Relaxed structures: ScCu2In

Biaxial strain was applied to ScCu2In in the (001) plane. Positive strain is tensile. The atoms and the rest of the lattice relaxed, so that the only stress is the imposed one.

ScCu2In (Fm-3m), relaxed in r2SCAN+D3(BJ)-ATM+SOC (our DFT code):
{"group": "Fm-3m", "cell": {"a": 6.332}, "sites": [["Cu", "8c", 0.25, 0.25, 0.25], ["In", "4b", 0, 0, 0.5], ["Sc", "4a", 0, 0, 0]]}

ScCu2In (Fm-3m), -2% biaxial strain in the (001) plane, relaxed in r2SCAN (our DFT code):
{"group": "I4/mmm", "cell": {"a": 4.408, "c": 6.527}, "sites": [["Cu", "4d", 0, 0.5, 0.25], ["In", "2b", 0, 0, 0.5], ["Sc", "2a", 0, 0, 0]]}

ScCu2In (Fm-3m), -2% biaxial strain in the (001) plane, relaxed in PBEsol (our DFT code):
{"group": "I4/mmm", "cell": {"a": 4.377, "c": 6.488}, "sites": [["Cu", "4d", 0, 0.5, 0.25], ["In", "2b", 0, 0, 0.5], ["Sc", "2a", 0, 0, 0]]}

ScCu2In (Fm-3m), -2% biaxial strain in the (001) plane, relaxed in MS-PBEl (VASP):
{"group": "I4/mmm", "cell": {"a": 4.419, "c": 6.534}, "sites": [["Cu", "4d", 0, 0.5, 0.25], ["In", "2b", 0, 0, 0.5], ["Sc", "2a", 0, 0, 0]]}

ScCu2In (Fm-3m), -2% biaxial strain in the (001) plane, relaxed in r2SCAN+D3(BJ)-ATM+SOC (our DFT code):
{"group": "I4/mmm", "cell": {"a": 4.388, "c": 6.499}, "sites": [["Cu", "4d", 0, 0.5, 0.25], ["In", "2b", 0, 0, 0.5], ["Sc", "2a", 0, 0, 0]]}

ScCu2In (Fm-3m), -2% biaxial strain in the (001) plane, relaxed in HSE06 (our DFT code):
{"group": "I4/mmm", "cell": {"a": 4.438, "c": 6.568}, "sites": [["Cu", "4d", 0, 0.5, 0.25], ["In", "2b", 0, 0, 0.5], ["Sc", "2a", 0, 0, 0]]}

ScCu2In (Fm-3m), -2% biaxial strain in the (001) plane, relaxed in LDA (SIESTA):
{"group": "I4/mmm", "cell": {"a": 4.32, "c": 6.413}, "sites": [["Cu", "4d", 0, 0.5, 0.25], ["In", "2b", 0, 0, 0.5], ["Sc", "2a", 0, 0, 0]]}

ScCu2In (Fm-3m), -1% biaxial strain in the (001) plane, relaxed in r2SCAN (our DFT code):
{"group": "I4/mmm", "cell": {"a": 4.453, "c": 6.439}, "sites": [["Cu", "4d", 0, 0.5, 0.25], ["In", "2b", 0, 0, 0.5], ["Sc", "2a", 0, 0, 0]]}

ScCu2In (Fm-3m), -1% biaxial strain in the (001) plane, relaxed in PBEsol (our DFT code):
{"group": "I4/mmm", "cell": {"a": 4.422, "c": 6.396}, "sites": [["Cu", "4d", 0, 0.5, 0.25], ["In", "2b", 0, 0, 0.5], ["Sc", "2a", 0, 0, 0]]}

ScCu2In (Fm-3m), -1% biaxial strain in the (001) plane, relaxed in MS-PBEl (VASP):
{"group": "I4/mmm", "cell": {"a": 4.464, "c": 6.449}, "sites": [["Cu", "4d", 0, 0.5, 0.25], ["In", "2b", 0, 0, 0.5], ["Sc", "2a", 0, 0, 0]]}

ScCu2In (Fm-3m), -1% biaxial strain in the (001) plane, relaxed in r2SCAN+D3(BJ)-ATM+SOC (our DFT code):
{"group": "I4/mmm", "cell": {"a": 4.433, "c": 6.413}, "sites": [["Cu", "4d", 0, 0.5, 0.25], ["In", "2b", 0, 0, 0.5], ["Sc", "2a", 0, 0, 0]]}

ScCu2In (Fm-3m), -1% biaxial strain in the (001) plane, relaxed in HSE06 (our DFT code):
{"group": "I4/mmm", "cell": {"a": 4.484, "c": 6.483}, "sites": [["Cu", "4d", 0, 0.5, 0.25], ["In", "2b", 0, 0, 0.5], ["Sc", "2a", 0, 0, 0]]}

ScCu2In (Fm-3m), -1% biaxial strain in the (001) plane, relaxed in LDA (SIESTA):
{"group": "I4/mmm", "cell": {"a": 4.364, "c": 6.321}, "sites": [["Cu", "4d", 0, 0.5, 0.25], ["In", "2b", 0, 0, 0.5], ["Sc", "2a", 0, 0, 0]]}

ScCu2In (Fm-3m), +1% biaxial strain in the (001) plane, relaxed in r2SCAN (our DFT code):
{"group": "I4/mmm", "cell": {"a": 4.543, "c": 6.29}, "sites": [["Cu", "4d", 0, 0.5, 0.25], ["In", "2b", 0, 0, 0.5], ["Sc", "2a", 0, 0, 0]]}

ScCu2In (Fm-3m), +1% biaxial strain in the (001) plane, relaxed in PBEsol (our DFT code):
{"group": "I4/mmm", "cell": {"a": 4.511, "c": 6.243}, "sites": [["Cu", "4d", 0, 0.5, 0.25], ["In", "2b", 0, 0, 0.5], ["Sc", "2a", 0, 0, 0]]}

ScCu2In (Fm-3m), +1% biaxial strain in the (001) plane, relaxed in MS-PBEl (VASP):
{"group": "I4/mmm", "cell": {"a": 4.554, "c": 6.306}, "sites": [["Cu", "4d", 0, 0.5, 0.25], ["In", "2b", 0, 0, 0.5], ["Sc", "2a", 0, 0, 0]]}

ScCu2In (Fm-3m), +1% biaxial strain in the (001) plane, relaxed in r2SCAN+D3(BJ)-ATM+SOC (our DFT code):
{"group": "I4/mmm", "cell": {"a": 4.522, "c": 6.258}, "sites": [["Cu", "4d", 0, 0.5, 0.25], ["In", "2b", 0, 0, 0.5], ["Sc", "2a", 0, 0, 0]]}

ScCu2In (Fm-3m), +1% biaxial strain in the (001) plane, relaxed in HSE06 (our DFT code):
{"group": "I4/mmm", "cell": {"a": 4.574, "c": 6.332}, "sites": [["Cu", "4d", 0, 0.5, 0.25], ["In", "2b", 0, 0, 0.5], ["Sc", "2a", 0, 0, 0]]}

ScCu2In (Fm-3m), +1% biaxial strain in the (001) plane, relaxed in LDA (SIESTA):
{"group": "I4/mmm", "cell": {"a": 4.452, "c": 6.158}, "sites": [["Cu", "4d", 0, 0.5, 0.25], ["In", "2b", 0, 0, 0.5], ["Sc", "2a", 0, 0, 0]]}

ScCu2In (Fm-3m), +2% biaxial strain in the (001) plane, relaxed in r2SCAN (our DFT code):
{"group": "I4/mmm", "cell": {"a": 4.588, "c": 6.221}, "sites": [["Cu", "4d", 0, 0.5, 0.25], ["In", "2b", 0, 0, 0.5], ["Sc", "2a", 0, 0, 0]]}

ScCu2In (Fm-3m), +2% biaxial strain in the (001) plane, relaxed in PBEsol (our DFT code):
{"group": "I4/mmm", "cell": {"a": 4.556, "c": 6.172}, "sites": [["Cu", "4d", 0, 0.5, 0.25], ["In", "2b", 0, 0, 0.5], ["Sc", "2a", 0, 0, 0]]}

ScCu2In (Fm-3m), +2% biaxial strain in the (001) plane, relaxed in LDA (VASP):
{"group": "I4/mmm", "cell": {"a": 4.505, "c": 6.097}, "sites": [["Cu", "4d", 0, 0.5, 0.25], ["In", "2b", 0, 0, 0.5], ["Sc", "2a", 0, 0, 0]]}

ScCu2In (Fm-3m), +2% biaxial strain in the (001) plane, relaxed in MS-PBEl (VASP):
{"group": "I4/mmm", "cell": {"a": 4.599, "c": 6.235}, "sites": [["Cu", "4d", 0, 0.5, 0.25], ["In", "2b", 0, 0, 0.5], ["Sc", "2a", 0, 0, 0]]}

ScCu2In (Fm-3m), +2% biaxial strain in the (001) plane, relaxed in r2SCAN+D3(BJ)-ATM+SOC (our DFT code):
{"group": "I4/mmm", "cell": {"a": 4.567, "c": 6.19}, "sites": [["Cu", "4d", 0, 0.5, 0.25], ["In", "2b", 0, 0, 0.5], ["Sc", "2a", 0, 0, 0]]}

ScCu2In (Fm-3m), +2% biaxial strain in the (001) plane, relaxed in HSE06 (our DFT code):
{"group": "I4/mmm", "cell": {"a": 4.62, "c": 6.263}, "sites": [["Cu", "4d", 0, 0.5, 0.25], ["In", "2b", 0, 0, 0.5], ["Sc", "2a", 0, 0, 0]]}

ScCu2In (Fm-3m), +2% biaxial strain in the (001) plane, relaxed in HSE12s (our DFT code):
{"group": "I4/mmm", "cell": {"a": 4.63, "c": 6.277}, "sites": [["Cu", "4d", 0, 0.5, 0.25], ["In", "2b", 0, 0, 0.5], ["Sc", "2a", 0, 0, 0]]}

ScCu2In (Fm-3m), +2% biaxial strain in the (001) plane, other dimensions held, relaxed in r2SCAN (our DFT code):
{"group": "I4/mmm", "cell": {"a": 4.588, "c": 6.362}, "sites": [["Cu", "4d", 0, 0.5, 0.25], ["In", "2b", 0, 0, 0.5], ["Sc", "2a", 0, 0, 0]]}

ScCu2In (Fm-3m), +2% biaxial strain in the (001) plane, other dimensions held, relaxed in PBEsol (our DFT code):
{"group": "I4/mmm", "cell": {"a": 4.556, "c": 6.316}, "sites": [["Cu", "4d", 0, 0.5, 0.25], ["In", "2b", 0, 0, 0.5], ["Sc", "2a", 0, 0, 0]]}

ScCu2In (Fm-3m), +2% biaxial strain in the (001) plane, other dimensions held, relaxed in MS-PBEl (VASP):
{"group": "I4/mmm", "cell": {"a": 4.599, "c": 6.377}, "sites": [["Cu", "4d", 0, 0.5, 0.25], ["In", "2b", 0, 0, 0.5], ["Sc", "2a", 0, 0, 0]]}

ScCu2In (Fm-3m), +2% biaxial strain in the (001) plane, other dimensions held, relaxed in r2SCAN+D3(BJ)-ATM+SOC (our DFT code):
{"group": "I4/mmm", "cell": {"a": 4.567, "c": 6.332}, "sites": [["Cu", "4d", 0, 0.5, 0.25], ["In", "2b", 0, 0, 0.5], ["Sc", "2a", 0, 0, 0]]}

ScCu2In (Fm-3m), +2% biaxial strain in the (001) plane, other dimensions held, relaxed in HSE06 (our DFT code):
{"group": "I4/mmm", "cell": {"a": 4.62, "c": 6.405}, "sites": [["Cu", "4d", 0, 0.5, 0.25], ["In", "2b", 0, 0, 0.5], ["Sc", "2a", 0, 0, 0]]}

ScCu2In (Fm-3m), +2% biaxial strain in the (001) plane, other dimensions held, relaxed in LDA (SIESTA):
{"group": "I4/mmm", "cell": {"a": 4.497, "c": 6.234}, "sites": [["Cu", "4d", 0, 0.5, 0.25], ["In", "2b", 0, 0, 0.5], ["Sc", "2a", 0, 0, 0]]}
